Relaxed structures: HfO2

The crystal structure of HfO2 at 9 GPa was changed from fluorite to rutile, P42/nmc, Pca21 or anatase. The composition was held, and the atoms and the lattice relaxed at 9 GPa within each structure's symmetry.

HfO2 (Fm-3m), at 9 GPa, relaxed in PBEsol (Quantum ESPRESSO):
{"group": "Fm-3m", "cell": {"a": 4.986}, "sites": [["Hf", "4a", 0, 0, 0], ["O", "8c", 0.25, 0.25, 0.25]]}

HfO2 (P42/mnm), at 9 GPa, relaxed in r2SCAN (VASP):
{"group": "P4_2/mnm", "cell": {"a": 4.749, "c": 3.182}, "sites": [["Hf", "2a", 0, 0, 0], ["O", "4f", 0.1952, 0.8048, 0.5]]}

HfO2 (P42/mnm), at 9 GPa, relaxed in PBEsol (Quantum ESPRESSO):
{"group": "P4_2/mnm", "cell": {"a": 4.753, "c": 3.189}, "sites": [["Hf", "2a", 0, 0, 0], ["O", "4f", 0.1951, 0.8049, 0.5]]}

HfO2 (P42/nmc), at 9 GPa, relaxed in r2SCAN (VASP):
{"group": "P4_2/nmc", "origin": 2, "cell": {"a": 3.524, "c": 5.073}, "sites": [["Hf", "2b", 0.25, 0.75, 0.75], ["O", "4d", 0.25, 0.25, 0.0443]]}

HfO2 (P42/nmc), at 9 GPa, relaxed in PBEsol (Quantum ESPRESSO):
{"group": "P4_2/nmc", "origin": 2, "cell": {"a": 3.526, "c": 5.048}, "sites": [["Hf", "2b", 0.25, 0.75, 0.75], ["O", "4d", 0.25, 0.25, 0.0371]]}

HfO2 (Pca21), at 9 GPa, relaxed in r2SCAN (VASP):
{"group": "Pca2_1", "cell": {"a": 5.163, "b": 4.953, "c": 4.969}, "sites": [["Hf", "4a", 0.0332, 0.7313, 0.7451], ["O", "4a", 0.1275, 0.9228, 0.1161], ["O", "4a", 0.2388, 0.4559, 0.4948]]}

HfO2 (Pca21), at 9 GPa, relaxed in PBEsol (Quantum ESPRESSO):
{"group": "Pca2_1", "cell": {"a": 5.167, "b": 4.959, "c": 4.967}, "sites": [["Hf", "4a", 0.0335, 0.731, 0.7443], ["O", "4a", 0.1263, 0.9211, 0.1169], ["O", "4a", 0.2401, 0.4551, 0.4948]]}

HfO2 (I41/amd), at 9 GPa, relaxed in r2SCAN (VASP):
{"group": "I4_1/amd", "origin": 2, "cell": {"a": 3.942, "c": 10.23}, "sites": [["Hf", "4b", 0, 0.25, 0.375], ["O", "8e", 0, 0.25, 0.1702]]}

HfO2 (I41/amd), at 9 GPa, relaxed in PBEsol (Quantum ESPRESSO):
{"group": "I4_1/amd", "origin": 2, "cell": {"a": 3.949, "c": 10.246}, "sites": [["Hf", "4a", 0, 0.25, 0.875], ["O", "8e", 0, 0.25, 0.0798]]}
